Relaxed structures: TaO2F

A uniaxial stress strained TaO2F along [001]. Positive strain is tensile. The atoms and the rest of the lattice relaxed, so that the only stress is the imposed one.

TaO2F (P4/mmm), unstable to distortion according to a learned potential, relaxed in PBE (VASP):
{"group": "P4/mmm", "cell": {"a": 3.887, "c": 4.109}, "sites": [["F", "1b", 0, 0, 0.5], ["O", "2f", 0, 0.5, 0], ["Ta", "1a", 0, 0, 0]]}

TaO2F (P4/mmm), -1.2% uniaxial strain along [001], relaxed in PBE (VASP):
{"group": "P4/mmm", "cell": {"a": 3.889, "c": 4.059}, "sites": [["F", "1b", 0, 0, 0.5], ["O", "2f", 0, 0.5, 0], ["Ta", "1a", 0, 0, 0]]}

TaO2F (P4/mmm), -2.4% uniaxial strain along [001], relaxed in PBE (VASP):
{"group": "P4/mmm", "cell": {"a": 3.891, "c": 4.01}, "sites": [["F", "1b", 0, 0, 0.5], ["O", "2f", 0, 0.5, 0], ["Ta", "1a", 0, 0, 0]]}

TaO2F (P4/mmm), -3.6% uniaxial strain along [001], relaxed in PBE (VASP):
{"group": "P4/mmm", "cell": {"a": 3.893, "c": 3.961}, "sites": [["F", "1b", 0, 0, 0.5], ["O", "2f", 0, 0.5, 0], ["Ta", "1a", 0, 0, 0]]}

TaO2F (P4/mmm), -3.6% uniaxial strain along [001], other dimensions held, relaxed in PBE (VASP):
{"group": "P4/mmm", "cell": {"a": 3.887, "c": 3.961}, "sites": [["F", "1b", 0, 0, 0.5], ["O", "2f", 0, 0.5, 0], ["Ta", "1a", 0, 0, 0]]}
